Relaxed structures from a DFT study of Pb on Zr's site in ZrO2 (P42/nmc)

They can include metastable forms and reference structures, such as a clean host or a free molecule. Learned potentials proposed many of the starting structures, and made any amorphous part.

A periodic cell (O96PbZr47, charge -1, atomic moments summing to 0.9 μB), relaxed in r2SCAN:
144
Lattice="0 -7.2017 10.4544 7.2017 -10.8025 0 7.2017 10.8025 0" pbc="T T T"
O 0.915 0.902 0.218
O 4.488 0.898 0.218
O 4.504 -6.299 0.265
O 8.088 -6.297 0.27
O 4.51 -2.704 0.261
O 8.105 -2.703 0.291
O 11.7 -2.703 0.292
O 8.104 0.9 0.28
O 11.702 0.901 0.28
O 4.513 4.503 0.27
O 8.1 4.505 0.265
O 8.095 8.102 0.261
Zr 8.086 -8.109 1.288
Zr 4.503 -4.496 1.306
Zr 8.107 -4.507 1.322
Zr 11.699 -4.508 1.323
Zr 0.884 -0.89 1.286
Zr 4.519 -0.895 1.286
Zr 8.111 -0.905 1.316
Zr 11.694 -0.904 1.316
Zr 4.517 2.689 1.288
Zr 8.107 2.71 1.303
Zr 11.699 2.71 1.303
Zr 8.1 6.308 1.306
O 6.285 -8.023 2.327
O 9.902 -7.984 2.282
O 2.7 -4.492 2.325
O 6.3 -4.501 2.335
O 2.702 -1.016 2.276
O 6.317 -0.979 2.331
O 13.488 -0.976 2.329
O 9.903 2.698 2.338
O 6.318 2.778 2.325
O 6.304 6.302 2.334
O 9.902 -4.509 2.357
O 9.903 -0.898 2.364
O 7.976 -9.902 2.761
O 4.627 0.899 2.761
O 4.483 -6.274 2.876
O 8.095 -6.269 2.905
O 0.894 -2.729 2.894
O 4.509 -2.734 2.896
O 8.121 -2.729 2.901
O 11.683 -2.729 2.9
O 8.099 0.899 2.881
O 11.707 0.9 2.881
O 4.508 4.53 2.904
O 8.121 4.527 2.876
Zr 6.281 -9.905 3.936
Zr 2.701 -6.285 3.918
Zr 6.289 -6.298 3.915
Zr 9.902 -6.3 3.908
Zr 2.701 -2.7 3.897
Zr 6.307 -2.705 3.92
Zr 9.902 -2.72 3.941
Zr 13.498 -2.706 3.918
Pb 2.701 0.9 3.914
Zr 6.323 0.898 3.936
Zr 9.902 0.896 3.926
Zr 6.314 4.505 3.914
O 6.235 -11.708 4.942
O 6.237 -8.098 4.939
O 2.7 -4.473 4.948
O 6.365 -0.906 4.945
O 6.371 2.705 4.937
O 9.902 2.711 4.933
O 6.301 -4.503 4.953
O 9.903 -4.532 4.976
O 13.505 -4.502 4.952
O 9.904 -0.911 4.956
O 9.904 -7.996 5.089
O 2.7 -1.008 5.083
O 4.463 -9.904 5.502
O 4.479 -6.285 5.486
O 8.024 -6.306 5.517
O 11.785 -6.306 5.516
O 0.82 -2.694 5.506
O 4.579 -2.695 5.508
O 8.123 -2.718 5.513
O 11.683 -2.718 5.512
O 8.142 0.898 5.501
O 8.123 4.518 5.485
O 7.963 -9.902 5.556
O 4.642 0.9 5.557
Zr 4.502 -8.091 6.515
Zr 0.893 -4.492 6.522
Zr 4.509 -4.493 6.523
Zr 8.1 -4.512 6.538
Zr 11.706 -4.512 6.538
Zr 8.105 -0.906 6.529
Zr 11.7 -0.906 6.528
Zr 8.103 2.711 6.514
Zr 8.107 -11.709 6.557
Zr 8.114 -8.097 6.56
Zr 11.696 -8.096 6.559
Zr 4.492 -0.906 6.558
O 2.702 -8.096 7.544
O 2.701 -4.49 7.545
O 6.29 -11.711 7.574
O 9.9 -11.676 7.623
O 6.292 -8.094 7.569
O 9.905 -8.124 7.628
O 6.3 -4.5 7.573
O 9.903 -4.513 7.574
O 13.505 -4.499 7.572
O 6.311 -0.908 7.575
O 9.903 -0.907 7.569
O 6.315 2.71 7.57
O 8.106 -13.494 8.116
O 4.5 -9.902 8.105
O 8.1 -9.904 8.149
O 0.899 -6.295 8.081
O 4.503 -6.296 8.081
O 8.107 -6.31 8.123
O 11.698 -6.312 8.124
O 4.496 -2.691 8.116
O 8.103 -2.707 8.118
O 11.702 -2.708 8.117
O 4.504 0.902 8.149
O 8.104 0.901 8.105
Zr 6.3 -13.498 9.149
Zr 2.701 -9.903 9.139
Zr 6.291 -9.905 9.15
Zr 2.7 -6.299 9.117
Zr 6.289 -6.304 9.134
Zr 13.516 -6.303 9.134
Zr 6.303 -2.695 9.149
Zr 9.903 -2.698 9.143
Zr 6.313 0.897 9.15
Zr 9.902 -9.908 9.177
Zr 9.903 -6.307 9.17
Zr 2.7 -2.694 9.159
O 2.703 -8.098 10.143
O 6.303 -15.31 10.175
O 6.301 -11.701 10.182
O 9.902 -11.711 10.217
O 6.301 -8.097 10.179
O 9.903 -8.101 10.216
O 13.505 -8.096 10.179
O 2.7 -4.503 10.15
O 6.301 -4.508 10.175
O 9.903 -4.497 10.183
O 6.303 -0.898 10.182
O 9.902 -0.898 10.175

A periodic cell (O96PbZr47, charge +1, atomic moments summing to 0.9 μB), relaxed in r2SCAN:
144
Lattice="0 -7.2017 10.4544 7.2017 -10.8025 0 7.2017 10.8025 0" pbc="T T T"
O 4.524 -2.708 0.25
O 8.094 -2.715 0.192
O 0.903 0.897 0.247
O 4.501 0.901 0.227
O 8.097 8.103 0.248
O 4.496 -6.301 0.258
O 8.085 -6.306 0.255
O 11.681 -2.713 0.281
O 8.107 0.886 0.263
O 11.685 0.895 0.26
O 4.51 4.497 0.259
O 8.097 4.502 0.255
Zr 8.095 -8.105 1.322
Zr 4.507 -4.512 1.329
Zr 8.101 -4.517 1.303
Zr 11.705 -4.527 1.349
Zr 0.893 -0.893 1.326
Zr 4.499 -0.889 1.305
Zr 8.082 -0.923 1.285
Zr 11.674 -0.904 1.319
Zr 4.499 2.691 1.299
Zr 8.084 2.698 1.291
Zr 11.679 2.71 1.288
Zr 8.099 6.302 1.31
O 9.913 -7.981 2.32
O 2.693 -4.504 2.34
O 6.31 -4.529 2.344
O 2.706 -1.019 2.316
O 6.303 -0.946 2.337
O 6.299 2.742 2.338
O 9.885 2.7 2.342
O 6.256 -8.075 2.35
O 9.89 -4.5 2.368
O 9.874 -0.912 2.364
O 13.466 -0.934 2.358
O 6.313 6.327 2.353
O 8.001 -9.903 2.794
O 8.103 -2.718 2.844
O 4.574 0.892 2.787
O 11.655 0.885 2.845
O 4.497 -6.296 2.874
O 8.104 -6.297 2.878
O 0.904 -2.714 2.877
O 4.508 -2.741 2.874
O 11.699 -2.707 2.899
O 8.083 0.901 2.873
O 8.108 4.512 2.868
O 4.511 4.554 2.886
Zr 6.216 -9.906 3.845
Zr 2.699 -6.343 3.888
Zr 6.318 -6.311 3.922
Zr 9.909 -6.256 3.921
Zr 2.708 -2.752 3.91
Zr 6.294 -2.697 3.905
Zr 9.889 -2.674 3.888
Zr 13.524 -2.697 3.931
Zr 6.297 0.894 3.931
Zr 9.854 0.889 3.915
Zr 6.303 4.488 3.915
Pb 2.705 0.896 3.955
O 6.666 -11.607 4.941
O 6.651 -8.198 4.94
O 2.827 -4.574 4.949
O 6.241 -4.473 4.937
O 13.455 -4.54 4.95
O 10.034 -4.431 4.966
O 6.33 -0.901 4.956
O 9.958 -0.893 4.974
O 6.336 2.691 4.959
O 9.957 2.676 4.958
O 9.792 -7.982 5.12
O 2.598 -1.03 5.121
O 4.617 -9.909 5.476
O 4.663 -6.399 5.494
O 11.712 -6.326 5.505
O 8.095 -6.111 5.453
O 0.894 -2.894 5.454
O 4.515 -2.686 5.5
O 8.122 -2.673 5.459
O 11.889 -2.61 5.518
O 8.138 0.893 5.484
O 8.13 4.463 5.467
O 4.581 0.897 5.56
Zr 4.521 -4.53 6.494
Zr 11.725 -4.483 6.507
Zr 8.077 -0.889 6.534
Zr 8.077 2.679 6.534
Zr 8.122 -12.023 6.595
Zr 4.486 -8.13 6.572
Zr 11.679 -8.092 6.571
Zr 8.122 -7.785 6.595
Zr 0.903 -4.623 6.565
Zr 8.112 -4.385 6.569
Zr 4.475 -0.921 6.565
Zr 11.684 -0.877 6.582
O 8.175 -9.903 6.676
O 6.298 -11.724 7.612
O 2.692 -8.113 7.567
O 6.293 -8.083 7.605
O 2.705 -4.528 7.558
O 6.313 -4.508 7.567
O 9.907 -4.482 7.57
O 13.519 -4.498 7.582
O 6.296 -0.914 7.582
O 9.89 -0.898 7.579
O 6.297 2.708 7.585
O 9.921 -11.736 7.688
O 9.922 -8.059 7.682
O 8.11 -13.528 8.105
O 4.466 -9.908 8.103
O 0.893 -6.323 8.095
O 4.487 -6.301 8.09
O 8.107 -6.282 8.107
O 11.717 -6.262 8.111
O 4.51 -2.742 8.109
O 8.097 -2.688 8.096
O 11.689 -2.709 8.112
O 4.52 0.9 8.143
O 8.087 0.897 8.09
O 8.121 -9.901 8.152
Zr 2.696 -6.296 9.144
Zr 6.263 -6.307 9.146
Zr 6.273 -13.515 9.164
Zr 2.654 -9.904 9.169
Zr 6.187 -9.918 9.203
Zr 10.019 -9.923 9.238
Zr 9.939 -6.317 9.175
Zr 13.502 -6.309 9.161
Zr 2.738 -2.702 9.177
Zr 6.296 -2.702 9.157
Zr 9.898 -2.705 9.154
Zr 6.321 0.897 9.172
O 6.283 -15.315 10.197
O 6.278 -11.713 10.205
O 2.702 -8.103 10.178
O 6.288 -8.106 10.197
O 9.92 -8.111 10.241
O 13.487 -8.107 10.204
O 2.697 -4.512 10.185
O 6.309 -4.51 10.18
O 9.9 -4.496 10.189
O 6.291 -0.902 10.196
O 9.901 -0.898 10.189
O 9.921 -11.722 10.252

A periodic cell (O40PbZr19, charge +2), relaxed in HSE06:
60
Lattice="3.6008 7.2017 -5.2272 3.6008 7.2017 5.2272 7.2017 -3.6008 -5.2272" pbc="T T T"
O 9.863 2.735 -8.142
O 8.038 4.455 -7.637
Zr 9.798 4.449 -6.628
Zr 6.272 4.465 -6.543
O 6.317 2.684 -5.503
O 10.171 2.742 -5.513
O 6.286 6.225 -5.469
O 10.148 6.179 -5.487
O 13.475 9.932 -5.514
O 8.208 0.914 -5.002
O 4.396 4.45 -5.012
O 8.164 4.443 -5.022
O 8.155 7.962 -5.006
O 11.717 8.2 -5.034
Zr 8.101 9.765 -3.96
Zr 11.669 9.987 -3.963
Zr 8.106 -0.916 -3.939
Zr 4.475 2.696 -3.905
Zr 8.077 2.669 -3.906
Zr 8.1 6.179 -3.892
Zr 4.469 6.265 -3.943
Zr 11.702 6.571 -3.861
O 6.267 -0.962 -2.88
O 9.869 2.578 -2.867
O 6.285 2.721 -2.899
O 6.306 6.207 -2.914
O 9.884 9.847 -2.915
O 6.31 9.93 -2.925
O 2.712 2.742 -2.833
O 9.885 6.309 -2.833
O 8.057 0.843 -2.394
O 4.524 0.867 -2.355
O 4.484 4.523 -2.392
O 8.096 4.467 -2.382
O 8.115 8.075 -2.405
O 11.711 8.103 -2.38
O 8.098 11.668 -2.389
O 4.48 8.078 -2.314
Zr 6.25 4.462 -1.35
Pb 6.331 8.084 -1.352
Zr 2.808 0.816 -1.251
Zr 6.341 0.813 -1.297
Zr 2.735 4.451 -1.293
Zr 9.912 8.101 -1.31
Zr 6.253 11.716 -1.337
Zr 9.788 4.542 -1.238
O 2.731 2.615 -0.27
O 6.307 2.66 -0.311
O 6.108 6.318 -0.215
O 9.942 6.327 -0.241
O 6.099 9.843 -0.217
O 0.897 0.873 0.244
O 4.507 4.339 0.185
O 8.055 4.576 0.203
O 8.123 8.107 0.267
Zr 4.48 5.981 1.345
Zr 8.068 6.353 1.339
O 4.496 8.076 1.482
O 6.296 6.267 2.401
O 4.492 8.074 2.927

A periodic cell (O40PbZr19, charge +1, net moment 1 μB), relaxed in HSE06:
60
Lattice="3.6008 7.2017 -5.2272 3.6008 7.2017 5.2272 7.2017 -3.6008 -5.2272" pbc="T T T"
O 9.835 2.64 -8.139
O 8.055 4.46 -7.627
Zr 9.82 4.464 -6.656
Zr 6.273 4.476 -6.508
O 10.248 2.785 -5.554
O 6.362 2.673 -5.51
O 10.232 6.162 -5.549
O 13.511 9.89 -5.517
O 6.319 6.251 -5.44
O 8.274 0.934 -4.981
O 4.521 4.466 -4.991
O 8.165 4.454 -5.008
O 8.184 7.952 -5.016
O 11.637 8.224 -5.021
Zr 8.101 -0.938 -3.967
Zr 4.447 6.29 -3.955
Zr 8.079 9.746 -3.952
Zr 4.433 2.711 -3.891
Zr 8.054 2.676 -3.893
Zr 8.048 6.185 -3.867
Zr 11.689 6.582 -3.862
Zr 11.649 9.983 -3.945
O 6.249 -0.885 -2.907
O 9.869 2.646 -2.885
O 6.272 2.68 -2.896
O 6.268 6.164 -2.904
O 9.872 6.236 -2.871
O 9.864 9.9 -2.904
O 6.294 9.973 -2.925
O 2.686 2.76 -2.789
O 4.386 8.083 -2.521
O 4.492 0.889 -2.352
O 8.069 0.876 -2.381
O 4.473 4.482 -2.372
O 8.062 4.457 -2.361
O 8.134 8.063 -2.447
O 11.659 8.083 -2.37
O 8.089 11.694 -2.359
Zr 2.795 0.816 -1.253
Zr 6.33 0.827 -1.318
Zr 2.712 4.457 -1.282
Zr 6.227 4.46 -1.338
Zr 9.806 4.516 -1.265
Pb 6.266 8.087 -1.306
Zr 9.859 8.103 -1.316
Zr 6.251 11.706 -1.336
O 6.276 2.688 -0.298
O 9.985 6.329 -0.284
O 2.705 2.583 -0.246
O 6.183 6.159 -0.11
O 6.179 9.997 -0.119
O 0.875 0.858 0.149
O 4.411 4.324 0.213
O 8.173 4.544 0.226
O 8.172 8.107 0.294
Zr 8.038 6.342 1.332
Zr 4.485 5.974 1.352
O 4.586 8.078 1.426
O 6.3 6.249 2.447
O 4.519 8.067 2.873

A periodic cell (O40PbZr19), relaxed in HSE06:
60
Lattice="3.6008 7.2017 -5.2272 3.6008 7.2017 5.2272 7.2017 -3.6008 -5.2272" pbc="T T T"
O 9.906 2.701 -8.128
O 8.105 4.502 -7.56
Zr 6.304 4.503 -6.541
Zr 9.884 4.494 -6.512
O 6.32 2.713 -5.514
O 9.888 2.685 -5.513
O 6.309 6.298 -5.524
O 9.884 6.309 -5.509
O 13.506 9.899 -5.511
O 8.086 0.902 -4.952
O 4.498 4.49 -4.958
O 8.119 4.496 -4.951
O 8.1 8.108 -4.945
O 11.706 8.098 -4.944
Zr 8.102 -0.898 -3.935
Zr 4.506 2.702 -3.909
Zr 8.104 2.698 -3.92
Zr 4.499 6.287 -3.935
Zr 8.106 6.296 -3.934
Zr 11.691 6.301 -3.907
Zr 8.106 9.913 -3.934
Zr 11.705 9.9 -3.921
O 6.314 -0.903 -2.889
O 2.695 2.696 -2.9
O 6.306 2.718 -2.893
O 9.902 2.684 -2.894
O 6.303 6.213 -2.938
O 9.895 6.303 -2.888
O 9.902 9.901 -2.9
O 6.304 9.987 -2.936
O 4.492 8.097 -2.362
O 8.116 8.101 -2.361
O 4.506 0.906 -2.32
O 8.092 0.92 -2.33
O 4.492 4.48 -2.335
O 8.118 4.482 -2.331
O 11.703 8.101 -2.334
O 8.114 11.723 -2.336
Zr 2.704 0.898 -1.311
Zr 6.303 0.895 -1.307
Zr 2.702 4.498 -1.314
Zr 6.308 4.48 -1.337
Zr 9.907 4.501 -1.307
Pb 6.304 8.099 -1.31
Zr 9.924 8.105 -1.282
Zr 6.299 11.72 -1.336
O 2.696 2.701 -0.298
O 6.306 2.699 -0.283
O 6.307 6.288 -0.256
O 9.924 6.289 -0.282
O 6.302 9.911 -0.255
O 0.904 0.892 0.283
O 4.508 4.507 0.27
O 8.104 4.5 0.283
O 4.418 8.101 0.318
O 8.19 8.1 0.32
Zr 4.502 6.297 1.319
Zr 8.118 6.295 1.32
O 6.311 6.304 2.326
O 4.502 8.095 2.907

A periodic cell (O40PbZr19, charge -1, net moment 1 μB), relaxed in HSE06:
60
Lattice="3.6008 7.2017 -5.2272 3.6008 7.2017 5.2272 7.2017 -3.6008 -5.2272" pbc="T T T"
O 9.873 2.607 -8.13
O 8.133 4.545 -7.557
Zr 6.315 4.518 -6.513
Zr 9.885 4.513 -6.497
O 6.356 2.704 -5.528
O 9.827 2.71 -5.527
O 6.33 6.328 -5.506
O 9.848 6.326 -5.521
O 13.527 9.868 -5.503
O 8.089 8.134 -4.974
O 8.102 0.897 -4.931
O 4.596 4.501 -4.932
O 8.079 4.517 -4.932
O 11.587 8.126 -4.929
Zr 8.085 -0.924 -3.942
Zr 4.461 2.711 -3.891
Zr 8.092 2.708 -3.916
Zr 4.476 6.297 -3.927
Zr 8.093 6.335 -3.939
Zr 11.681 6.321 -3.903
Zr 8.107 9.919 -3.926
Zr 11.692 9.908 -3.916
O 6.296 -0.784 -2.902
O 2.664 2.708 -2.86
O 6.281 2.698 -2.903
O 9.902 2.72 -2.903
O 6.289 6.194 -2.932
O 9.884 6.205 -2.901
O 6.289 10.024 -2.931
O 9.91 10.015 -2.903
O 4.366 8.107 -2.447
O 8.215 8.115 -2.448
O 4.471 0.949 -2.326
O 8.095 0.975 -2.306
O 8.089 4.444 -2.306
O 4.473 4.466 -2.312
O 11.652 8.076 -2.329
O 8.11 11.755 -2.312
Zr 2.688 0.905 -1.305
Zr 6.283 0.931 -1.321
Zr 2.667 4.498 -1.286
Zr 6.286 4.503 -1.337
Zr 9.901 4.484 -1.322
Pb 6.292 8.104 -1.303
Zr 9.897 8.1 -1.272
Zr 6.299 11.717 -1.337
O 2.651 2.686 -0.278
O 6.255 2.748 -0.277
O 9.934 6.29 -0.294
O 6.294 6.183 -0.159
O 6.285 10.033 -0.16
O 0.889 0.88 0.254
O 4.383 4.514 0.296
O 8.194 4.488 0.297
O 4.375 8.109 0.324
O 8.205 8.11 0.325
Zr 4.521 6.304 1.336
Zr 8.101 6.293 1.319
O 6.317 6.311 2.367
O 4.509 8.071 2.899

A periodic cell (O40PbZr19, charge -2), relaxed in HSE06:
60
Lattice="3.6008 7.2017 -5.2272 3.6008 7.2017 5.2272 7.2017 -3.6008 -5.2272" pbc="T T T"
O 9.859 2.522 -8.138
O 8.165 4.578 -7.552
Zr 6.338 4.526 -6.494
Zr 9.894 4.519 -6.479
O 6.396 2.698 -5.552
O 9.782 2.716 -5.544
O 6.361 6.342 -5.497
O 9.815 6.34 -5.54
O 13.551 9.831 -5.499
O 8.07 8.157 -5.006
O 8.108 0.892 -4.916
O 4.688 4.502 -4.91
O 8.066 4.523 -4.914
O 11.486 8.14 -4.912
Zr 8.08 -0.952 -3.953
Zr 8.102 6.363 -3.953
Zr 4.428 2.715 -3.88
Zr 8.092 2.709 -3.913
Zr 4.465 6.296 -3.928
Zr 11.679 6.331 -3.906
Zr 8.125 9.921 -3.928
Zr 11.697 9.905 -3.916
O 6.295 -0.685 -2.927
O 6.274 2.689 -2.921
O 9.908 2.727 -2.916
O 9.886 6.106 -2.925
O 6.29 6.157 -2.943
O 6.294 10.057 -2.942
O 9.929 10.119 -2.924
O 2.636 2.694 -2.827
O 4.24 8.111 -2.538
O 8.351 8.118 -2.542
O 4.457 0.994 -2.331
O 8.104 1.01 -2.285
O 4.454 4.433 -2.299
O 8.083 4.401 -2.282
O 11.618 8.054 -2.332
O 8.129 11.792 -2.298
Zr 6.274 4.504 -1.363
Zr 6.315 11.712 -1.361
Zr 2.686 0.906 -1.307
Zr 6.276 0.951 -1.342
Zr 2.641 4.49 -1.267
Zr 9.909 4.458 -1.337
Pb 6.292 8.107 -1.302
Zr 9.893 8.089 -1.245
O 2.607 2.674 -0.272
O 6.224 2.779 -0.279
O 9.969 6.273 -0.312
O 6.298 6.045 -0.066
O 6.283 10.164 -0.069
O 0.899 0.854 0.22
O 4.284 4.513 0.314
O 8.298 4.471 0.319
O 4.341 8.107 0.334
O 8.24 8.107 0.336
Zr 4.552 6.298 1.349
Zr 8.103 6.276 1.32
O 6.345 6.33 2.4
O 4.521 8.032 2.892

A periodic cell (O40PbZr19, charge +1, net moment 1 μB), relaxed in HSE06:
60
Lattice="3.6008 7.2017 -5.2272 3.6008 7.2017 5.2272 7.2017 -3.6008 -5.2272" pbc="T T T"
O 9.892 2.72 -8.127
O 8.093 4.494 -7.602
Zr 9.86 4.494 -6.576
Zr 6.311 4.49 -6.545
O 6.322 2.716 -5.499
O 9.947 2.72 -5.492
O 6.27 6.267 -5.514
O 9.911 6.29 -5.506
O 13.49 9.927 -5.508
O 8.119 0.917 -4.961
O 4.405 4.453 -4.968
O 8.123 4.487 -4.991
O 8.098 8.073 -4.973
O 11.718 8.142 -4.955
Zr 8.127 9.865 -3.958
Zr 8.114 -0.896 -3.935
Zr 4.518 2.686 -3.896
Zr 8.115 2.708 -3.92
Zr 4.495 6.27 -3.938
Zr 8.14 6.265 -3.949
Zr 11.732 6.432 -3.853
Zr 11.701 9.96 -3.946
O 6.302 -0.919 -2.894
O 9.902 2.643 -2.874
O 2.72 2.724 -2.864
O 6.311 2.733 -2.883
O 6.327 6.232 -2.935
O 9.918 6.296 -2.885
O 9.911 9.903 -2.897
O 6.33 9.966 -2.917
O 8.134 4.485 -2.36
O 8.163 8.095 -2.398
O 4.506 0.904 -2.345
O 8.083 0.889 -2.34
O 4.508 4.523 -2.34
O 4.49 8.097 -2.349
O 11.723 8.092 -2.342
O 8.115 11.733 -2.342
Pb 6.353 8.094 -1.407
Zr 2.694 0.883 -1.295
Zr 6.298 0.886 -1.309
Zr 2.733 4.499 -1.294
Zr 6.323 4.492 -1.34
Zr 9.932 4.518 -1.318
Zr 9.947 8.113 -1.275
Zr 6.28 11.726 -1.32
O 2.702 2.694 -0.282
O 6.3 2.694 -0.29
O 9.949 6.3 -0.275
O 6.206 6.35 -0.24
O 6.17 9.829 -0.227
O 8.048 4.552 0.244
O 0.918 0.89 0.292
O 4.514 4.469 0.265
O 8.195 8.111 0.283
O 4.368 8.113 0.362
Zr 8.119 6.333 1.311
Zr 4.525 6.177 1.371
O 6.326 6.295 2.344
O 4.513 8.081 2.903

A periodic cell (O40PbZr19, charge +2), relaxed in DD-RSH-CAM:
60
Lattice="3.6008 7.2017 -5.2272 3.6008 7.2017 5.2272 7.2017 -3.6008 -5.2272" pbc="T T T"
O 9.864 2.74 -8.158
O 8.038 4.449 -7.626
Zr 9.799 4.445 -6.63
Zr 6.274 4.465 -6.545
O 6.32 2.686 -5.522
O 10.169 2.74 -5.526
O 6.292 6.222 -5.482
O 10.148 6.179 -5.495
O 13.471 9.937 -5.528
O 8.206 0.909 -4.991
O 8.172 4.445 -5.008
O 4.395 4.453 -5.001
O 8.149 7.961 -4.994
O 11.713 8.202 -5.021
Zr 8.097 9.76 -3.963
Zr 11.669 9.991 -3.968
Zr 8.101 -0.917 -3.94
Zr 4.477 2.703 -3.909
Zr 8.077 2.666 -3.913
Zr 8.104 6.178 -3.891
Zr 4.472 6.265 -3.945
Zr 11.707 6.573 -3.855
O 6.266 -0.969 -2.891
O 9.861 2.567 -2.882
O 6.284 2.73 -2.918
O 6.307 6.205 -2.928
O 9.884 9.846 -2.93
O 6.306 9.935 -2.939
O 2.72 2.743 -2.845
O 9.885 6.321 -2.841
O 8.052 0.844 -2.384
O 4.482 4.523 -2.382
O 8.101 4.471 -2.37
O 8.111 8.083 -2.388
O 11.712 8.097 -2.365
O 8.101 11.671 -2.376
O 4.524 0.86 -2.342
O 4.476 8.077 -2.299
Zr 6.247 4.467 -1.354
Zr 6.342 0.808 -1.293
Zr 2.736 4.444 -1.292
Pb 6.327 8.088 -1.349
Zr 9.91 8.101 -1.311
Zr 6.248 11.722 -1.338
Zr 2.812 0.81 -1.246
Zr 9.788 4.547 -1.234
O 2.734 2.613 -0.284
O 6.309 2.659 -0.33
O 6.105 6.317 -0.225
O 9.94 6.328 -0.25
O 6.096 9.845 -0.23
O 4.508 4.334 0.196
O 8.063 4.578 0.214
O 0.899 0.873 0.262
O 8.123 8.108 0.284
Zr 4.477 5.976 1.349
Zr 8.072 6.357 1.341
O 4.491 8.075 1.509
O 6.302 6.26 2.389
O 4.492 8.072 2.93

A periodic cell (O40PbZr19, charge +1, net moment 1 μB), relaxed in DD-RSH-CAM:
60
Lattice="3.6008 7.2017 -5.2272 3.6008 7.2017 5.2272 7.2017 -3.6008 -5.2272" pbc="T T T"
O 9.835 2.641 -8.153
O 8.057 4.457 -7.613
Zr 9.822 4.46 -6.658
Zr 6.273 4.476 -6.509
O 10.244 2.785 -5.565
O 10.226 6.162 -5.558
O 6.37 2.672 -5.531
O 6.327 6.249 -5.452
O 13.514 9.89 -5.532
O 8.274 0.93 -4.97
O 4.527 4.467 -4.978
O 8.17 4.459 -4.992
O 8.18 7.95 -5.005
O 11.63 8.227 -5.007
Zr 8.096 -0.943 -3.974
Zr 4.446 6.29 -3.957
Zr 8.076 9.737 -3.954
Zr 4.434 2.717 -3.892
Zr 8.052 2.675 -3.898
Zr 8.049 6.183 -3.862
Zr 11.693 6.584 -3.858
Zr 11.649 9.985 -3.946
O 6.25 -0.887 -2.92
O 9.864 2.641 -2.9
O 6.27 2.685 -2.916
O 6.263 6.165 -2.912
O 9.871 6.245 -2.881
O 9.865 9.904 -2.921
O 6.29 9.971 -2.936
O 2.692 2.762 -2.801
O 4.381 8.082 -2.513
O 8.067 0.883 -2.37
O 4.471 4.478 -2.359
O 8.123 8.068 -2.428
O 11.656 8.079 -2.354
O 4.491 0.883 -2.342
O 8.065 4.46 -2.346
O 8.089 11.703 -2.346
Zr 2.798 0.81 -1.25
Zr 6.332 0.827 -1.318
Zr 2.713 4.448 -1.277
Zr 6.225 4.461 -1.346
Zr 9.805 4.52 -1.264
Pb 6.257 8.091 -1.3
Zr 9.855 8.102 -1.317
Zr 6.248 11.712 -1.342
O 2.709 2.58 -0.26
O 6.274 2.69 -0.316
O 9.991 6.33 -0.297
O 6.185 6.15 -0.118
O 6.179 10.006 -0.131
O 0.881 0.855 0.163
O 4.41 4.319 0.226
O 8.188 4.544 0.24
O 8.171 8.108 0.305
Zr 8.043 6.345 1.332
Zr 4.486 5.973 1.356
O 4.579 8.078 1.457
O 6.308 6.247 2.438
O 4.521 8.067 2.877

A periodic cell (O40PbZr19), relaxed in DD-RSH-CAM:
60
Lattice="3.6008 7.2017 -5.2272 3.6008 7.2017 5.2272 7.2017 -3.6008 -5.2272" pbc="T T T"
O 9.906 2.7 -8.141
O 8.107 4.503 -7.546
Zr 6.304 4.504 -6.541
Zr 9.886 4.494 -6.512
O 6.32 2.713 -5.528
O 9.888 2.685 -5.527
O 6.309 6.299 -5.537
O 9.884 6.309 -5.523
O 13.507 9.898 -5.525
O 8.085 0.902 -4.939
O 4.499 4.491 -4.944
O 8.121 4.496 -4.938
O 8.099 8.108 -4.931
O 11.705 8.098 -4.931
Zr 8.102 -0.898 -3.934
Zr 4.506 2.702 -3.91
Zr 8.104 2.698 -3.92
Zr 4.5 6.287 -3.934
Zr 8.106 6.297 -3.933
Zr 11.692 6.301 -3.908
Zr 8.106 9.912 -3.933
Zr 11.706 9.9 -3.921
O 6.314 -0.902 -2.902
O 2.696 2.695 -2.914
O 6.305 2.72 -2.906
O 9.903 2.683 -2.907
O 6.303 6.215 -2.949
O 9.895 6.302 -2.902
O 9.902 9.902 -2.914
O 6.303 9.985 -2.948
O 4.506 0.906 -2.307
O 8.092 0.92 -2.316
O 4.493 4.479 -2.321
O 8.118 4.481 -2.317
O 4.495 8.097 -2.346
O 8.113 8.101 -2.346
O 11.701 8.1 -2.32
O 8.114 11.723 -2.322
Zr 2.703 0.898 -1.312
Zr 6.303 0.896 -1.307
Zr 2.702 4.497 -1.315
Zr 6.308 4.482 -1.337
Zr 9.908 4.5 -1.307
Pb 6.304 8.098 -1.31
Zr 9.922 8.104 -1.282
Zr 6.3 11.719 -1.335
O 2.695 2.7 -0.31
O 6.305 2.7 -0.297
O 6.307 6.29 -0.272
O 9.924 6.29 -0.295
O 6.302 9.908 -0.271
O 0.904 0.892 0.297
O 4.507 4.507 0.284
O 8.105 4.5 0.296
O 4.419 8.1 0.329
O 8.188 8.1 0.331
Zr 4.503 6.297 1.319
Zr 8.117 6.295 1.319
O 6.311 6.305 2.312
O 4.502 8.095 2.919
